Relaxed structures: Cd2HgZn3Se6

The amount of Sb in Cd2HgZn3Se6 was varied, by putting it in place of one Cd atom (site 2 of 2) in cells of 48 and 24 atoms. In each cell the atoms and the lattice relaxed.

Cd2HgZn3Se6 (P3m1), relaxed in r2SCAN:
{"group": "P3m1", "cell": {"a": 4.157, "c": 20.71}, "sites": [["Cd", "1b", "1/3", "2/3", 0.9864], ["Cd", "1c", "2/3", "1/3", 0.1642], ["Hg", "1b", "1/3", "2/3", 0.3413], ["Se", "1b", "1/3", "2/3", 0.214], ["Se", "1b", "1/3", "2/3", 0.5482], ["Se", "1b", "1/3", "2/3", 0.8586], ["Se", "1c", "2/3", "1/3", 0.0368], ["Se", "1c", "2/3", "1/3", 0.3939], ["Se", "1c", "2/3", "1/3", 0.7034], ["Zn", "1b", "1/3", "2/3", 0.6669], ["Zn", "1c", "2/3", "1/3", 0.5123], ["Zn", "1c", "2/3", "1/3", 0.8222]]}

Sb substituting for Cd (site 2 of 2) in Cd2HgZn3Se6 (P3m1), 12.5% Sb, spin-polarized, relaxed in r2SCAN:
{"group": "P3m1", "cell": {"a": 8.307, "c": 20.979}, "sites": [["Cd", "1c", "2/3", "1/3", 0.1626], ["Cd", "3d", 0.001, 0.5005, 0.9853], ["Cd", "3d", 0.1705, 0.3411, 0.1704], ["Hg", "1a", 0, 0, 0.3393], ["Hg", "3d", 0.0006, 0.5003, 0.3449], ["Sb", "1a", 0, 0, 0.9799], ["Se", "1a", 0, 0, 0.214], ["Se", "1a", 0, 0, 0.5491], ["Se", "1a", 0, 0, 0.8423], ["Se", "1c", "2/3", "1/3", 0.036], ["Se", "1c", "2/3", "1/3", 0.3959], ["Se", "1c", "2/3", "1/3", 0.7031], ["Se", "3d", 0.0012, 0.5006, 0.8585], ["Se", "3d", 0.1649, 0.3299, 0.3951], ["Se", "3d", 0.1684, 0.3367, 0.7006], ["Se", "3d", 0.1704, 0.3408, 0.0427], ["Se", "3d", 0.5002, 0.0003, 0.5474], ["Se", "3d", 0.5034, 0.0067, 0.2181], ["Zn", "1a", 0, 0, 0.6669], ["Zn", "1c", "2/3", "1/3", 0.5122], ["Zn", "1c", "2/3", "1/3", 0.8207], ["Zn", "3d", 0.1659, 0.3318, 0.5122], ["Zn", "3d", 0.1695, 0.3389, 0.8175], ["Zn", "3d", 0.5004, 0.0007, 0.6643]]}

Sb substituting for Cd (site 2 of 2) in Cd2HgZn3Se6 (P3m1), 12.5% Sb, spin-polarized, relaxed in PBEsol:
{"group": "P3m1", "cell": {"a": 8.259, "c": 20.793}, "sites": [["Cd", "1c", "2/3", "1/3", 0.1617], ["Cd", "3d", 0.1707, 0.3413, 0.1708], ["Cd", "3d", 0.5001, 0.0002, 0.9837], ["Hg", "1a", 0, 0, 0.3394], ["Hg", "3d", 0.0002, 0.5001, 0.3447], ["Sb", "1a", 0, 0, 0.988], ["Se", "1a", 0, 0, 0.2137], ["Se", "1a", 0, 0, 0.5489], ["Se", "1a", 0, 0, 0.8455], ["Se", "1c", "2/3", "1/3", 0.0352], ["Se", "1c", "2/3", "1/3", 0.3954], ["Se", "1c", "2/3", "1/3", 0.7025], ["Se", "3d", 0.001, 0.5005, 0.8576], ["Se", "3d", 0.1651, 0.3301, 0.3944], ["Se", "3d", 0.1682, 0.3364, 0.7006], ["Se", "3d", 0.1735, 0.347, 0.0429], ["Se", "3d", 0.5001, 0.0001, 0.5469], ["Se", "3d", 0.5039, 0.0077, 0.2178], ["Zn", "1a", 0, 0, 0.6675], ["Zn", "1c", "2/3", "1/3", 0.5124], ["Zn", "1c", "2/3", "1/3", 0.8205], ["Zn", "3d", 0.1658, 0.3316, 0.5122], ["Zn", "3d", 0.1679, 0.3359, 0.818], ["Zn", "3d", 0.5002, 0.0004, 0.6645]]}

Sb substituting for Cd (site 2 of 2) in Cd2HgZn3Se6 (P3m1), 25% Sb, spin-polarized, relaxed in r2SCAN:
24
Lattice="2.0617 -3.5709 0 -4.1233 0 0 0 0 -42.6183" pbc="T T T"
Cd -2.062 -1.19 -42.32
Se -2.062 -1.19 -39.675
Zn 0 -2.381 -38.905
Se 0 -2.381 -36.446
Zn -2.062 -1.19 -35.675
Se -2.062 -1.19 -33.216
Zn 0 -2.381 -32.457
Se 0 -2.381 -30.007
Hg -2.062 -1.19 -28.887
Se -2.062 -1.19 -26.253
Cd 0 -2.381 -25.188
Se 0 -2.381 -22.525
Sb -2.062 -1.19 -20.842
Se -2.062 -1.19 -17.902
Zn 0 -2.381 -17.113
Se 0 -2.381 -14.651
Zn -2.062 -1.19 -13.887
Se -2.062 -1.19 -11.424
Zn 0 -2.381 -10.669
Se 0 -2.381 -8.216
Hg -2.062 -1.19 -7.099
Se -2.062 -1.19 -4.465
Cd 0 -2.381 -3.408
Se 0 -2.381 -0.771

Sb substituting for Cd (site 2 of 2) in Cd2HgZn3Se6 (P3m1), 25% Sb, spin-polarized, relaxed in PBEsol:
24
Lattice="2.0488 -3.5487 0 -4.0977 0 0 0 0 -42.2564" pbc="T T T"
Cd -2.049 -1.183 -41.965
Se -2.049 -1.183 -39.342
Zn 0 -2.366 -38.583
Se 0 -2.366 -36.134
Zn -2.049 -1.183 -35.373
Se -2.049 -1.183 -32.925
Zn 0 -2.366 -32.176
Se 0 -2.366 -29.737
Hg -2.049 -1.183 -28.635
Se -2.049 -1.183 -26.022
Cd 0 -2.366 -24.97
Se 0 -2.366 -22.328
Sb -2.049 -1.183 -20.675
Se -2.049 -1.183 -17.766
Zn 0 -2.366 -16.981
Se 0 -2.366 -14.532
Zn -2.049 -1.183 -13.776
Se -2.049 -1.183 -11.326
Zn 0 -2.366 -10.578
Se 0 -2.366 -8.138
Hg -2.049 -1.183 -7.037
Se -2.049 -1.183 -4.425
Cd 0 -2.366 -3.379
Se 0 -2.366 -0.765
